Crystal record: Cu4Au4In (Cm)

Cu4Au4In was built from Au8In (C2/m) by replacing 50% of the Au by Cu in an ordered pattern.

Method
We optimised the atoms and lattice with plane-wave PBEsol in VASP, keeping the symmetry. For comparison we relaxed it with the machine-learned potential PET-MAD-S 1.6.

Computing times, on virtual CPUs of a shared Intel Xeon server
Method | k-points | One run
PBEsol (VASP) | 5×5×8 | 5.3 min on 1 CPU
r2SCAN (VASP) | 5×5×8 | 6.3 min on 4 CPUs
r2SCAN-L (VASP) | 5×5×8 | 4.3 min on 4 CPUs
PET-MAD-S 1.6 | n/a | under 1 s on 1 CPU
One run is the wall time to compute the 9-atom cell from scratch, at fixed geometry with those k-points, plus any analysis of its bands, orbitals and charges, which differs between methods.

The relaxed crystal lies within 0.1 Å of the higher symmetry Imm2. In a test of crystals so near a higher symmetry, about one in twenty had stopped over 1 meV per atom short of its minimum. The density of states is a broadened average over interpolated bands, and can be 20% or more from the value at the Fermi level itself.

Structure
The crystal is monoclinic (Cm). Its primitive cell in extended XYZ format, in Å:
9
Lattice="4.7737 -4.2597 0.2807 4.7737 4.2597 0.2807 -1.5091 0 3.2341" pbc="T T T"
In 0.1 0 0.049
Au 3.27 -1.4 3.514
Au 3.27 1.4 3.514
Au 7.323 -1.434 1.486
Au 7.323 1.434 1.486
Cu 2.652 0 1.253
Cu 5.289 0 2.496
Cu 0.709 1.339 2.309
Cu 0.709 -1.339 2.309

Properties
Property | Method and value
Formation energy (eV/atom) | PBEsol gives −0.050, PET-MAD-S 1.6 gives −0.029
Volume per atom (Å³) | PBEsol gives 15.02, PET-MAD-S 1.6 gives 15.47
Bulk modulus (GPa) | PET-MAD-S 1.6 gives 114
Density of states within 0.4 eV of E_F (states/eV per atom) | PBEsol gives 0.30

It has no band gap in PBEsol.

Stability
At 0 K, PET-MAD-S 1.6 finds no imaginary vibration in a supercell of 72 atoms.